Relaxed structures: Ca3Pt3Cu

One point defect at a time was put into Ca3Pt3Cu: Ca vacancy (14-fold site); Cu vacancy; C interstitial. The perfect cell has 42 atoms. Its lattice was held, and the atoms relaxed.

A neutral Ca vacancy (14-fold site) in Ca3Pt3Cu (Cmcm), 42-atom cell, relaxed in r2SCAN:
41
Lattice="6.3523 5.1091 0 -6.3523 5.1091 0 0 0 13.7837" pbc="T T T"
Cu 2.117 5.098 0.054
Pt -4.235 5.939 1.092
Pt -0.034 5.844 1.203
Pt 4.269 5.844 1.203
Ca 0.039 2.916 1.421
Ca -2.157 8.025 1.421
Ca -6.258 5.041 3.302
Ca -2.212 5.041 3.302
Ca 2.117 5.241 3.337
Pt 2.117 2.127 3.436
Pt -2.026 2.062 3.468
Pt -0.092 7.171 3.468
Ca 0.015 2.9 5.431
Ca -2.132 8.01 5.431
Ca 2.117 7.996 5.47
Pt -4.235 5.851 5.712
Pt -0.009 5.869 5.753
Pt 4.244 5.869 5.753
Cu -2.122 5.084 6.89
Cu 2.117 5.101 6.881
Cu 0.005 10.194 6.89
Pt -4.235 4.31 8.047
Pt 0.007 4.307 8.044
Pt 4.228 4.307 8.044
Ca -2.113 2.181 8.323
Ca 2.117 2.179 8.31
Ca -0.005 7.291 8.323
Ca 2.117 5.092 10.345
Pt 2.117 8.09 10.348
Pt -0.022 2.994 10.354
Ca -2.114 5.105 10.389
Pt -2.095 8.103 10.354
Ca -0.003 10.214 10.389
Ca 2.117 2.238 12.345
Ca -2.229 2.263 12.518
Ca 0.112 7.372 12.518
Pt 0.001 4.353 12.635
Pt 4.233 4.353 12.635
Pt -4.235 4.452 12.592
Cu -0.004 0.061 13.75
Cu -2.114 5.17 13.75

A neutral Ca vacancy (14-fold site) in Ca3Pt3Cu (Cmcm), 42-atom cell, relaxed in PBEsol:
41
Lattice="6.3172 5.0748 0 -6.3172 5.0748 0 0 0 13.6598" pbc="T T T"
Cu 2.106 5.056 0.059
Pt -4.211 5.895 1.088
Pt -0.03 5.803 1.194
Pt 4.241 5.803 1.194
Ca 0.038 2.894 1.407
Ca -2.144 7.969 1.407
Ca -2.194 5.001 3.278
Ca 2.106 5.182 3.321
Ca 0.089 10.076 3.278
Pt -2.019 2.048 3.433
Pt 2.106 2.107 3.406
Pt -0.086 7.123 3.433
Ca 0.013 2.877 5.386
Ca 2.106 7.939 5.417
Ca -2.118 7.952 5.386
Pt -4.211 5.81 5.659
Pt -0.009 5.822 5.693
Pt 4.22 5.822 5.693
Cu -2.11 5.047 6.828
Cu 2.106 5.067 6.822
Cu 0.004 10.122 6.828
Pt -4.211 4.284 7.978
Pt 0.007 4.281 7.977
Pt 4.205 4.281 7.977
Ca -2.103 2.167 8.247
Ca 2.106 2.166 8.236
Ca -0.002 7.242 8.247
Ca -0.005 0.006 10.292
Pt -0.025 2.974 10.262
Ca -2.101 5.081 10.292
Ca 2.106 5.067 10.254
Pt -2.081 8.049 10.262
Pt 2.106 8.041 10.256
Ca 2.106 2.225 12.234
Ca -2.216 2.253 12.406
Ca 0.11 7.327 12.406
Pt 0.002 4.329 12.516
Pt 4.209 4.329 12.516
Pt -4.211 4.425 12.474
Cu -0.004 0.072 13.62
Cu -2.102 5.147 13.62

A neutral Cu vacancy in Ca3Pt3Cu (Cmcm), 42-atom cell, relaxed in r2SCAN:
{"group": "C2/m", "cell": {"a": 10.218, "b": 12.705, "c": 13.784, "beta": 90.0}, "sites": [["Ca", "4i", 0.0024, 0, 0.2499], ["Ca", "4i", 0.2132, 0.5, 0.6034], ["Ca", "4i", 0.2168, 0.5, 0.8989], ["Ca", "8j", 0.0038, 0.333, 0.2484], ["Ca", "8j", 0.214, 0.167, 0.6032], ["Ca", "8j", 0.215, 0.1686, 0.897], ["Cu", "2c", 0, 0, 0.5], ["Cu", "4g", 0, 0.3342, 0], ["Cu", "4h", 0, 0.3335, 0.5], ["Pt", "4i", 0.077, 0.5, 0.4157], ["Pt", "4i", 0.0779, 0.5, 0.0837], ["Pt", "4i", 0.2104, 0.5, 0.2497], ["Pt", "8j", 0.0763, 0.1692, 0.0832], ["Pt", "8j", 0.077, 0.1668, 0.416], ["Pt", "8j", 0.2092, 0.1648, 0.2499]]}

A neutral Cu vacancy in Ca3Pt3Cu (Cmcm), 42-atom cell, relaxed in PBEsol:
{"group": "C2/m", "cell": {"a": 10.15, "b": 12.634, "c": 13.66, "beta": 90.0}, "sites": [["Ca", "4i", 0.001, 0, 0.2497], ["Ca", "4i", 0.2136, 0.5, 0.6034], ["Ca", "4i", 0.2168, 0.5, 0.8989], ["Ca", "8j", 0.0025, 0.3328, 0.2482], ["Ca", "8j", 0.2143, 0.167, 0.6031], ["Ca", "8j", 0.216, 0.1688, 0.8971], ["Cu", "2c", 0, 0, 0.5], ["Cu", "4g", 0, 0.3335, 0], ["Cu", "4h", 0, 0.3334, 0.5], ["Pt", "4i", 0.0767, 0.5, 0.4156], ["Pt", "4i", 0.0769, 0.5, 0.0839], ["Pt", "4i", 0.2094, 0.5, 0.2498], ["Pt", "8j", 0.0755, 0.1676, 0.0831], ["Pt", "8j", 0.0766, 0.1667, 0.4157], ["Pt", "8j", 0.2086, 0.1647, 0.2497]]}

A neutral C interstitial in Ca3Pt3Cu (Cmcm), 42-atom cell, relaxed in r2SCAN:
{"group": "C2/m", "cell": {"a": 10.218, "b": 12.705, "c": 13.784, "beta": 90.0}, "sites": [["C", "2d", 0, 0.5, 0.5], ["Ca", "4i", 0.0122, 0, 0.2495], ["Ca", "4i", 0.2127, 0.5, 0.8968], ["Ca", "4i", 0.2146, 0.5, 0.6028], ["Ca", "8j", 0.008, 0.3326, 0.2445], ["Ca", "8j", 0.2055, 0.1705, 0.6069], ["Ca", "8j", 0.2101, 0.1707, 0.8997], ["Cu", "2a", 0, 0, 0], ["Cu", "2c", 0, 0, 0.5], ["Cu", "4g", 0, 0.3322, 0], ["Cu", "4h", 0, 0.3409, 0.5], ["Pt", "4i", 0.077, 0.5, 0.0811], ["Pt", "4i", 0.101, 0.5, 0.3857], ["Pt", "4i", 0.2324, 0.5, 0.2313], ["Pt", "8j", 0.0784, 0.1662, 0.0849], ["Pt", "8j", 0.0795, 0.1701, 0.418], ["Pt", "8j", 0.2136, 0.1659, 0.2506]]}

A neutral C interstitial in Ca3Pt3Cu (Cmcm), 42-atom cell, relaxed in PBEsol:
{"group": "C2/m", "cell": {"a": 10.15, "b": 12.634, "c": 13.66, "beta": 90.0}, "sites": [["C", "2d", 0, 0.5, 0.5], ["Ca", "4i", 0.012, 0, 0.2497], ["Ca", "4i", 0.2129, 0.5, 0.8969], ["Ca", "4i", 0.2148, 0.5, 0.6025], ["Ca", "8j", 0.0071, 0.3327, 0.2444], ["Ca", "8j", 0.2056, 0.1704, 0.6071], ["Ca", "8j", 0.2103, 0.171, 0.8999], ["Cu", "2a", 0, 0, 0], ["Cu", "2c", 0, 0, 0.5], ["Cu", "4g", 0, 0.3322, 0], ["Cu", "4h", 0, 0.3415, 0.5], ["Pt", "4i", 0.0767, 0.5, 0.0813], ["Pt", "4i", 0.1008, 0.5, 0.3848], ["Pt", "4i", 0.2338, 0.5, 0.2306], ["Pt", "8j", 0.0781, 0.1661, 0.0852], ["Pt", "8j", 0.0793, 0.1705, 0.4179], ["Pt", "8j", 0.2131, 0.1659, 0.2507]]}
